Relaxed structures: CsTl2NbS4

In CsTl2NbS4, every S atom was replaced by Se or Te. Each began in the structure of CsTl2NbS4, and the atoms and the lattice relaxed within its symmetry.

CsTl2NbS4 (I-42m), relaxed in HSE06 (VASP):
{"group": "I-42m", "cell": {"a": 7.794, "c": 8.531}, "sites": [["Cs", "2b", 0, 0, 0.5], ["Nb", "2a", 0, 0, 0], ["S", "8i", 0.1721, 0.1721, 0.8533], ["Tl", "4c", 0, 0.5, 0]]}

CsTl2NbS4 (I-42m), relaxed in PBEsol (Quantum ESPRESSO):
{"group": "I-42m", "cell": {"a": 7.604, "c": 8.266}, "sites": [["Cs", "2b", 0, 0, 0.5], ["Nb", "2a", 0, 0, 0], ["S", "8i", 0.1773, 0.1773, 0.8493], ["Tl", "4c", 0, 0.5, 0]]}

CsTl2NbS4 (I-42m), relaxed in r2SCAN (VASP):
{"group": "I-42m", "cell": {"a": 7.753, "c": 8.442}, "sites": [["Cs", "2b", 0, 0, 0.5], ["Nb", "2a", 0, 0, 0], ["S", "8i", 0.174, 0.174, 0.8509], ["Tl", "4c", 0, 0.5, 0]]}

CsTl2NbSe4 (I-42m), relaxed in HSE06 (VASP):
{"group": "I-42m", "cell": {"a": 8.003, "c": 8.836}, "sites": [["Cs", "2b", 0, 0, 0.5], ["Nb", "2a", 0, 0, 0], ["Se", "8i", 0.1769, 0.1769, 0.8509], ["Tl", "4c", 0, 0.5, 0]]}

CsTl2NbSe4 (I-42m), relaxed in PBEsol (Quantum ESPRESSO):
{"group": "I-42m", "cell": {"a": 7.807, "c": 8.531}, "sites": [["Cs", "2b", 0, 0, 0.5], ["Nb", "2a", 0, 0, 0], ["Se", "8i", 0.1822, 0.1822, 0.8464], ["Tl", "4c", 0, 0.5, 0]]}

CsTl2NbTe4 (I-42m), relaxed in PBEsol (Quantum ESPRESSO):
{"group": "I-42m", "cell": {"a": 8.185, "c": 8.99}, "sites": [["Cs", "2b", 0, 0, 0.5], ["Nb", "2a", 0, 0, 0], ["Te", "8i", 0.1892, 0.1892, 0.842], ["Tl", "4c", 0, 0.5, 0]]}

CsTl2NbSe4 (I-42m), held on the lattice of CsTl2NbS4, relaxed in HSE06 (VASP):
{"group": "I-42m", "cell": {"a": 7.794, "c": 8.533}, "sites": [["Cs", "2b", 0, 0, 0.5], ["Nb", "2a", 0, 0, 0], ["Se", "8i", 0.1806, 0.1806, 0.8452], ["Tl", "4c", 0, 0.5, 0]]}

CsTl2NbSe4 (I-42m), held on the lattice of CsTl2NbS4, relaxed in PBEsol (Quantum ESPRESSO):
{"group": "I-42m", "cell": {"a": 7.604, "c": 8.266}, "sites": [["Cs", "2b", 0, 0, 0.5], ["Nb", "2a", 0, 0, 0], ["Se", "8i", 0.1858, 0.1858, 0.8405], ["Tl", "4c", 0, 0.5, 0]]}

CsTl2NbSe4 (I-42m), held on the lattice of CsTl2NbS4, relaxed in r2SCAN (VASP):
{"group": "I-42m", "cell": {"a": 7.752, "c": 8.442}, "sites": [["Cs", "2b", 0, 0, 0.5], ["Nb", "2a", 0, 0, 0], ["Se", "8i", 0.1825, 0.1825, 0.8427], ["Tl", "4c", 0, 0.5, 0]]}
